Relaxed structures: Al2SiTe

In Al2SiTe, one Al atom in 16 was replaced by Zn, Ga or Ge. All runs used one cell of 32 atoms, in which the atoms and the lattice relaxed.

Al2SiTe (I-42d), relaxed in r2SCAN+rVV10:
{"group": "I-42d", "cell": {"a": 5.946, "c": 11.867}, "sites": [["Al", "8d", 0.2047, 0.75, 0.125], ["Si", "4a", 0, 0, 0], ["Te", "4b", 0, 0, 0.5]]}

Zn substituting for Al in Al2SiTe (I-42d), 1 in 16, relaxed in r2SCAN:
32
Lattice="5.9267 -5.9382 -0.0079 -5.9267 -5.9382 0.0079 0.0159 5.9382 -11.9755" pbc="T T T"
Te 2.981 -2.968 -11.969
Si 0.02 5.922 -11.961
Al -1.178 -4.45 -10.468
Al -4.675 -1.488 -10.453
Al 1.218 -1.475 -10.485
Al -1.209 1.456 -10.457
Si 0.033 -2.958 -8.977
Te -2.962 0.009 -8.972
Te 2.984 0 -8.983
Si 0.011 2.961 -8.982
Zn 1.492 -4.13 -7.487
Al -1.483 -1.758 -7.494
Al 4.466 -1.758 -7.48
Al 1.492 1.749 -7.487
Te 0.018 -5.93 -5.994
Si -2.954 -2.977 -5.983
Si 2.95 -2.958 -5.996
Te -0.001 0 -5.991
Al 1.731 -7.426 -4.512
Al -1.734 -4.483 -4.508
Al 4.161 -4.45 -4.505
Al 1.766 -1.475 -4.488
Te -0.001 -8.917 -2.986
Si 2.963 -5.954 -3.012
Si -2.963 -5.922 -2.973
Te 0.002 -2.968 -3.005
Al -1.48 -7.16 -1.495
Al -4.449 -4.722 -1.47
Al 1.489 -4.722 -1.52
Al -1.48 -1.219 -1.495
Si 0.003 -5.922 -0.017
Te 2.968 -2.979 -0.012

Zn substituting for Al in Al2SiTe (I-42d), 1 in 16, relaxed in PBEsol:
32
Lattice="5.9038 -5.9104 -0.006 -5.9038 -5.9104 0.006 0.012 5.9104 -11.9472" pbc="T T T"
Te 2.966 -2.952 -11.936
Si 0.013 5.896 -11.93
Al 1.207 -1.471 -10.455
Al -1.184 -4.423 -10.441
Al -4.654 -1.479 -10.429
Al -1.212 1.451 -10.432
Te 2.97 -0.003 -8.96
Si 0.008 2.949 -8.959
Si 0.04 -2.957 -8.943
Te -2.959 0.018 -8.945
Zn 1.483 -4.132 -7.468
Al -1.48 -1.745 -7.484
Al 4.447 -1.745 -7.453
Al 1.483 1.733 -7.468
Te 0.022 -5.893 -5.986
Si -2.945 -2.961 -5.972
Si 2.927 -2.957 -5.994
Te -0.003 -0.003 -5.976
Al 1.717 -7.389 -4.502
Al -1.724 -4.46 -4.499
Al 4.15 -4.423 -4.496
Al 1.76 -1.471 -4.482
Te 0 -8.874 -2.979
Si -2.953 -5.894 -2.968
Si 2.954 -5.925 -3.007
Te 0.001 -2.952 -3.001
Al -1.474 -7.129 -1.492
Al -4.432 -4.694 -1.466
Al 1.483 -4.694 -1.518
Al -1.474 -1.217 -1.492
Si 0.004 -5.894 -0.015
Te 2.955 -2.964 -0.011

Zn substituting for Al in Al2SiTe (I-42d), 1 in 16, relaxed in r2SCAN+rVV10:
32
Lattice="5.9093 -5.9193 -0.0076 -5.9093 -5.9193 0.0076 0.0154 5.9193 -11.9452" pbc="T T T"
Te 2.973 -2.958 -11.938
Si 0.019 5.904 -11.931
Al 1.215 -1.471 -10.458
Al -1.176 -4.435 -10.44
Al -4.659 -1.483 -10.426
Al -1.209 1.451 -10.43
Si 0.036 -2.95 -8.951
Te 2.975 0 -8.96
Si 0.01 2.952 -8.96
Te -2.955 0.012 -8.946
Zn 1.487 -4.126 -7.468
Al -1.478 -1.751 -7.475
Al 4.452 -1.751 -7.46
Al 1.487 1.741 -7.468
Te 0.02 -5.908 -5.982
Si -2.946 -2.967 -5.968
Si 2.938 -2.95 -5.984
Te -0.001 0 -5.976
Al 1.723 -7.402 -4.502
Al -1.727 -4.468 -4.497
Al 4.15 -4.435 -4.495
Al 1.759 -1.471 -4.478
Te -0.001 -8.888 -2.98
Si -2.954 -5.904 -2.967
Si 2.955 -5.935 -3.005
Te 0.001 -2.958 -2.998
Al -1.475 -7.139 -1.491
Al -4.435 -4.705 -1.467
Al 1.485 -4.705 -1.515
Al -1.475 -1.217 -1.491
Si 0.003 -5.904 -0.016
Te 2.96 -2.969 -0.011

Ga substituting for Al in Al2SiTe (I-42d), 1 in 16, relaxed in r2SCAN:
32
Lattice="5.9614 -5.9597 -0.0052 -5.9614 -5.9597 0.0052 0.0105 5.9597 -11.8943" pbc="T T T"
Te -2.964 -2.984 -11.886
Al -1.207 -4.489 -10.41
Al -4.722 -1.488 -10.392
Al 1.236 -1.492 -10.413
Al -1.212 1.475 -10.399
Si -0.006 -2.973 -8.928
Te -2.982 0.016 -8.909
Te 2.989 -0.004 -8.92
Si 0.007 2.977 -8.924
Ga 1.497 -4.094 -7.435
Al -1.503 -1.752 -7.437
Al 4.497 -1.752 -7.433
Al 1.497 1.764 -7.435
Te 0.014 -5.943 -5.956
Te 0.004 -0.004 -5.951
Si -2.975 -2.983 -5.941
Si 3 -2.973 -5.942
Al 1.754 -7.448 -4.473
Al -1.755 -4.485 -4.466
Al 4.201 -4.489 -4.46
Al 1.758 -1.492 -4.457
Te -0.004 -8.944 -2.98
Si -2.979 -5.964 -2.97
Si 2.978 -5.973 -2.974
Te 0.002 -2.989 -2.974
Al -1.489 -7.184 -1.485
Al -4.474 -4.746 -1.485
Al 1.496 -4.746 -1.486
Al -1.489 -1.229 -1.485
Si 0.001 -5.964 -0.001
Te -2.98 -2.989 0.003
Si 0.006 -0.013 -0.002

Ga substituting for Al in Al2SiTe (I-42d), 1 in 16, relaxed in PBEsol:
32
Lattice="5.942 -5.9394 -0.0052 -5.942 -5.9394 0.0052 0.0105 5.9394 -11.8563" pbc="T T T"
Te -2.953 -2.974 -11.846
Al -1.207 -4.475 -10.377
Al -4.7 -1.483 -10.358
Al 1.237 -1.489 -10.379
Al -1.214 1.469 -10.366
Si -0.007 -2.963 -8.899
Te -2.976 0.021 -8.878
Te 2.979 -0.005 -8.891
Si 0.007 2.968 -8.896
Ga 1.492 -4.088 -7.411
Al -1.499 -1.739 -7.414
Al 4.483 -1.739 -7.409
Al 1.492 1.754 -7.411
Te 0.018 -5.918 -5.94
Si -2.965 -2.972 -5.922
Si 2.991 -2.963 -5.924
Te 0.005 -0.005 -5.932
Al 1.742 -7.422 -4.459
Al -1.744 -4.471 -4.452
Al 4.191 -4.475 -4.446
Al 1.747 -1.489 -4.444
Te -0.005 -8.913 -2.971
Si 2.967 -5.953 -2.964
Si -2.97 -5.944 -2.961
Te 0.001 -2.98 -2.965
Al -1.484 -7.165 -1.481
Al -4.46 -4.724 -1.482
Al 1.491 -4.724 -1.479
Al -1.484 -1.231 -1.481
Si 0.002 -5.944 0
Te -2.97 -2.98 0.003
Si 0.007 -0.014 -0.003

Ga substituting for Al in Al2SiTe (I-42d), 1 in 16, relaxed in r2SCAN+rVV10:
32
Lattice="5.9446 -5.9427 -0.0049 -5.9446 -5.9427 0.0049 0.0099 5.9427 -11.8618" pbc="T T T"
Te -2.956 -2.976 -11.852
Al -1.206 -4.476 -10.381
Al -4.707 -1.483 -10.363
Al 1.234 -1.489 -10.384
Al -1.212 1.47 -10.371
Si -0.006 -2.965 -8.903
Te -2.976 0.018 -8.883
Te 2.98 -0.005 -8.895
Si 0.007 2.969 -8.9
Ga 1.492 -4.086 -7.415
Al -1.499 -1.744 -7.417
Al 4.484 -1.744 -7.413
Al 1.492 1.757 -7.415
Te 0.016 -5.924 -5.942
Si -2.967 -2.974 -5.925
Si 2.991 -2.965 -5.927
Te 0.004 -0.005 -5.935
Al 1.747 -7.426 -4.461
Al -1.748 -4.472 -4.454
Al 4.19 -4.476 -4.448
Al 1.751 -1.489 -4.446
Te -0.004 -8.918 -2.973
Si 2.969 -5.956 -2.966
Si -2.971 -5.947 -2.963
Te 0.002 -2.981 -2.966
Al -1.485 -7.166 -1.482
Al -4.461 -4.73 -1.483
Al 1.491 -4.73 -1.48
Al -1.485 -1.228 -1.482
Si 0.001 -5.947 0
Te -2.972 -2.981 0.003
Si 0.006 -0.013 -0.002

Ge substituting for Al in Al2SiTe (I-42d), 1 in 16, spin-polarized, relaxed in r2SCAN:
32
Lattice="5.9672 -5.9843 -0.0231 -5.9672 -5.9843 0.0231 0.0462 5.9843 -11.8531" pbc="T T T"
Te -2.917 -2.998 -11.822
Si -5.909 -0.012 -11.819
Te -2.933 2.983 -11.84
Al -1.159 -4.507 -10.355
Al 1.292 -1.484 -10.39
Al -1.163 1.473 -10.374
Al -4.679 -1.497 -10.332
Si 0.032 -2.942 -8.896
Te -2.893 -0.019 -8.864
Te 3.023 0.01 -8.898
Si 0.036 2.988 -8.904
Al 4.501 -1.781 -7.456
Ge 1.521 -4.13 -7.414
Al -1.459 -1.781 -7.372
Al 1.521 1.78 -7.414
Te -0.033 -6.004 -5.941
Si -2.962 -2.996 -5.901
Si 3.01 -2.942 -5.932
Te 0.018 0.01 -5.93
Al 1.753 -7.481 -4.472
Al 4.2 -4.507 -4.473
Al -1.763 -4.511 -4.431
Al 1.749 -1.484 -4.438
Te -0.009 -8.982 -2.983
Si 2.983 -5.996 -2.986
Te 0.007 -3.001 -2.965
Si -2.986 -5.988 -2.935
Al -1.486 -7.223 -1.476
Al -4.486 -4.761 -1.461
Al 1.513 -4.761 -1.491
Al -1.486 -1.229 -1.476
Si 0.014 -5.988 -0.017

Ge substituting for Al in Al2SiTe (I-42d), 1 in 16, spin-polarized, relaxed in PBEsol:
32
Lattice="5.9472 -5.9652 -0.0215 -5.9472 -5.9652 0.0215 0.0431 5.9652 -11.8018" pbc="T T T"
Te -2.908 -2.987 -11.765
Si -5.889 -0.013 -11.774
Al -1.16 -4.498 -10.311
Al -4.659 -1.488 -10.287
Al 1.293 -1.483 -10.346
Al -1.171 1.467 -10.328
Si 0.026 -2.934 -8.861
Te 3.01 0.009 -8.857
Si 0.036 2.978 -8.87
Te -2.896 -0.007 -8.81
Ge 1.514 -4.112 -7.381
Al 4.485 -1.776 -7.428
Al 1.514 1.772 -7.381
Al -1.457 -1.776 -7.335
Te -0.024 -5.972 -5.932
Si -2.955 -2.987 -5.871
Si 3.001 -2.934 -5.902
Te 0.017 0.009 -5.906
Al 1.739 -7.453 -4.455
Al 4.188 -4.498 -4.452
Al -1.749 -4.498 -4.413
Al 1.734 -1.483 -4.417
Te -0.012 -8.952 -2.977
Si 2.969 -5.978 -2.967
Si -2.973 -5.972 -2.927
Te 0.005 -2.995 -2.949
Al -1.481 -7.209 -1.47
Al -4.471 -4.738 -1.464
Al 1.508 -4.738 -1.475
Al -1.481 -1.233 -1.47
Si 0.01 -5.972 -0.013
Te -2.968 -2.995 0.01

Ge substituting for Al in Al2SiTe (I-42d), 1 in 16, spin-polarized, relaxed in r2SCAN+rVV10:
32
Lattice="5.9502 -5.9691 -0.0215 -5.9502 -5.9691 0.0215 0.043 5.9691 -11.8104" pbc="T T T"
Te -2.911 -2.99 -11.777
Si -5.894 -0.013 -11.78
Al 1.288 -1.482 -10.353
Al -1.16 -4.499 -10.318
Al -4.667 -1.491 -10.295
Al -1.168 1.468 -10.334
Si 0.027 -2.936 -8.866
Te 3.012 0.008 -8.864
Si 0.034 2.979 -8.873
Te -2.895 -0.013 -8.822
Ge 1.514 -4.108 -7.387
Al 4.488 -1.776 -7.43
Al 1.514 1.774 -7.387
Al -1.459 -1.776 -7.344
Te -0.026 -5.982 -5.93
Si -2.956 -2.99 -5.879
Si 3.002 -2.936 -5.908
Te 0.017 0.008 -5.909
Al 1.745 -7.46 -4.458
Al 4.189 -4.499 -4.455
Al -1.753 -4.501 -4.418
Al 1.741 -1.482 -4.42
Te -0.01 -8.959 -2.975
Si 2.972 -5.982 -2.972
Te 0.006 -2.995 -2.954
Si -2.975 -5.974 -2.928
Al -1.482 -7.209 -1.471
Al -4.473 -4.746 -1.461
Al 1.508 -4.746 -1.481
Al -1.482 -1.23 -1.471
Si 0.011 -5.974 -0.014
Te -2.971 -2.995 0.012
